Relaxed structures: Cu2O

One point defect at a time was put into Cu2O: O vacancy; Cu vacancy; H interstitial. The perfect cell has 24 atoms. Its lattice was held, and the atoms relaxed.

A neutral O vacancy in Cu2O (Pn-3m), 24-atom cell, relaxed in PBEsol (VASP):
{"group": "I-43m", "cell": {"a": 8.464}, "sites": [["Cu", "8c", 0.1028, 0.1028, 0.8972], ["Cu", "24g", 0.1238, 0.3704, 0.6296], ["O", "6b", 0, 0, 0.5], ["O", "8c", 0.2362, 0.2362, 0.7638]]}

A neutral Cu vacancy in Cu2O (Pn-3m), 24-atom cell, relaxed in PBEsol (VASP):
{"group": "R-3m", "cell": {"a": 11.97, "c": 7.33}, "sites": [["Cu", "9e", 0, 0.5, 0], ["Cu", "18f", 0, 0.2571, 0], ["Cu", "18h", 0.0805, 0.1609, 0.6758], ["O", "6c", 0, 0, 0.2276], ["O", "18h", 0.0049, 0.5024, 0.2532]]}

A neutral H interstitial in Cu2O (Pn-3m), 24-atom cell, spin-polarized, relaxed in PBEsol (VASP):
25
Lattice="4.2321 4.2321 4.2321 -4.2321 4.2321 -4.2321 -4.2321 -4.2321 4.2321" pbc="T T T"
Cu -3.164 3.075 -3.05
Cu -1.088 3.097 -1.046
O -0.048 4.198 -0.015
O -0.048 -0.042 0.279
Cu -3.293 3.216 0.947
Cu -5.317 1.058 1.011
Cu -1.142 5.239 1.022
Cu -1.163 1.074 1.182
O -2.272 2.189 2.111
Cu -1.156 -1.149 3.022
Cu 1.075 1.082 3.015
Cu -3.237 1.062 3.186
Cu -1.141 3.15 3.186
Cu 1.056 5.233 3.186
Cu 3.207 3.213 3.25
O -0.039 -0.032 3.923
O -0.041 4.19 4.217
Cu -3.18 -1.079 5.243
Cu -1.022 0.945 5.179
Cu 1.001 3.097 5.254
O -2.048 -2.041 6.314
H -0.041 -0.035 6.333
O -2.049 1.967 6.343
O 1.963 1.969 6.331
Cu 0.937 0.943 7.494
